VW2Ta3C6 (P-6)

This crystal was built from VTaC2 (P-6; itself made from TaN by substitution) by replacing 66.7% of the V by W in an ordered pattern.

Method
We optimised the atoms and lattice with plane-wave PBEsol in VASP, keeping the symmetry. For comparison we relaxed it with the machine-learned potential PET-OMAD-S.

Computing times, on virtual CPUs of a shared server
Method | k-points | One run
PBEsol (VASP) | 7×7×6 | 4.8 min on 1 CPU
PET-OMAD-S | n/a | under 1 s on 1 CPU
One run is the wall time to compute the 12-atom cell from scratch, at fixed geometry with those k-points, plus any analysis of its bands, orbitals and charges, which differs between methods.

The density of states is a broadened average over interpolated bands, and can be 20% or more from the value at the Fermi level itself. The formation energy's elemental references include diamond-cubic C.

Structure
data_VW2Ta3C6
_symmetry_space_group_name_H-M 'P-6'
_symmetry_Int_Tables_number 174
_cell_length_a 5.164
_cell_length_b 5.164
_cell_length_c 5.782
_cell_angle_alpha 90
_cell_angle_beta 90
_cell_angle_gamma 120
loop_
_atom_site_label
_atom_site_fract_x
_atom_site_fract_y
_atom_site_fract_z
C1 0.0069 0.4091 0.2578
W1 0.3333 0.6667 0
V1 0.3333 0.6667 0.5
W2 0.6667 0.3333 0.5
Ta1 0 0 0.2484
Ta2 0.6667 0.3333 0

Properties
Property | PBEsol | PET-OMAD-S
Formation energy (eV/atom) | −0.021 | −0.045
Volume per atom (Å³) | 11.13 | 11.17
Bulk modulus (GPa) | n/a | 277
Density of states within 0.4 eV of E_F (states/eV per atom) | 0.45 | n/a

It has no band gap in PBEsol, and the states at the Fermi level are mainly Ta d, C p and V d.

Stability
At 0 K, PET-OMAD-S finds a vibration that is very soft or unstable.